Orthorhombic Mn3Co3Ga2N2 from first principles

The starting structure is that of Fe3NiN (Pm-3m), with Fe replaced by equal parts of Mn and Co and Ni replaced by Ga in one ordered arrangement.

We optimised the atoms and lattice with plane-wave PBEsol in VASP, keeping the symmetry. For comparison we relaxed it with the machine-learned potential PET-OMat-S.

Computing times, on virtual CPUs of a shared server
Method | k-points | One run
PBEsol (VASP) | 8×8×4 | 4.2 min on 8 CPUs
PET-OMat-S | n/a | under 1 s on 1 CPU
One run is the wall time to compute the 10-atom cell from scratch, at fixed geometry with those k-points, plus any analysis of its bands, orbitals and charges, which differs between methods.

The density of states is a broadened average over interpolated bands, and can be 20% or more from the value at the Fermi level itself. The formation energy's elemental references include antiferromagnetic fcc Mn. The spins were started parallel, and another order may lie lower.

data_Mn3Co3Ga2N2
_symmetry_space_group_name_H-M 'Pmmm'
_symmetry_Int_Tables_number 47
_cell_length_a 3.701
_cell_length_b 3.713
_cell_length_c 7.403
_cell_angle_alpha 90
_cell_angle_beta 90
_cell_angle_gamma 90
loop_
_atom_site_label
_atom_site_fract_x
_atom_site_fract_y
_atom_site_fract_z
N1 0.5 0.5 0.2517
Mn1 0.5 0.5 0
Mn2 0 0.5 0.2511
Co1 0.5 0 0.2375
Co2 0.5 0.5 0.5
Ga1 0 0 0
Ga2 0 0 0.5

Property | Method and value
Formation energy (eV/atom) | PBEsol gives −0.351, PET-OMat-S gives −0.266
Spin moment per atom (μB) | PBEsol gives 0.21
Volume per atom (Å³) | PBEsol gives 10.17, PET-OMat-S gives 10.63
Bulk modulus (GPa) | PET-OMat-S gives 165
Density of states at E_F (states/eV per atom) | PBEsol gives 0.90

It has no band gap in PBEsol, and the states at the Fermi level are mainly Mn d and Co d.

At 0 K, PET-OMat-S finds no imaginary vibration in a supercell of 40 atoms.